Relaxed structures: Cd2SeTe

One point defect at a time was put into Cd2SeTe: Se vacancy; Te vacancy; Se-on-Te antisite. The perfect cell has 28 atoms. Its lattice was held, and the atoms relaxed.

A neutral Se vacancy in Cd2SeTe (R3m), 28-atom cell, relaxed in PBEsol (Quantum ESPRESSO):
{"group": "R3", "cell": {"a": 11.78, "c": 21.817}, "sites": [["Cd", "3a", 0, 0, 0.1344], ["Cd", "3a", 0, 0, 0.7036], ["Cd", "9b", 0.0507, 0.801, 0.8001], ["Cd", "9b", 0.0546, 0.8108, 0.3087], ["Cd", "9b", 0.1327, 0.4202, 0.6429], ["Cd", "9b", 0.1453, 0.4332, 0.1429], ["Se", "9b", 0.0463, 0.811, 0.4315], ["Se", "9b", 0.1372, 0.4291, 0.7655], ["Te", "3a", 0, 0, 0.2636], ["Te", "9b", 0.0459, 0.811, 0.9289], ["Te", "9b", 0.1664, 0.4572, 0.2728]]}

A neutral Te vacancy in Cd2SeTe (R3m), 28-atom cell, relaxed in PBEsol (Quantum ESPRESSO):
{"group": "R3", "cell": {"a": 11.78, "c": 21.817}, "sites": [["Cd", "3a", 0, 0, 0.2208], ["Cd", "3a", 0, 0, 0.681], ["Cd", "9b", 0.0305, 0.8665, 0.8857], ["Cd", "9b", 0.0437, 0.8042, 0.3781], ["Cd", "9b", 0.1476, 0.4306, 0.7146], ["Cd", "9b", 0.1482, 0.4191, 0.2145], ["Se", "3a", 0, 0, 0.3431], ["Se", "9b", 0.0497, 0.8158, 0.0063], ["Se", "9b", 0.1405, 0.4253, 0.3383], ["Te", "9b", 0.0652, 0.8042, 0.508], ["Te", "9b", 0.1486, 0.4099, 0.8435]]}

A neutral Se-on-Te antisite in Cd2SeTe (R3m), 28-atom cell, relaxed in PBEsol (Quantum ESPRESSO):
{"group": "R3", "cell": {"a": 11.78, "c": 21.817}, "sites": [["Cd", "3a", 0, 0, 0.2191], ["Cd", "3a", 0, 0, 0.7151], ["Cd", "9b", 0.0446, 0.8185, 0.8839], ["Cd", "9b", 0.0461, 0.8079, 0.3751], ["Cd", "9b", 0.1422, 0.4289, 0.7096], ["Cd", "9b", 0.1462, 0.4287, 0.2204], ["Se", "3a", 0, 0, 0.34], ["Se", "3a", 0, 0, 0.8381], ["Se", "9b", 0.0466, 0.8109, 0.0053], ["Se", "9b", 0.1447, 0.4304, 0.3415], ["Te", "9b", 0.0511, 0.8098, 0.5046], ["Te", "9b", 0.142, 0.4257, 0.8389]]}
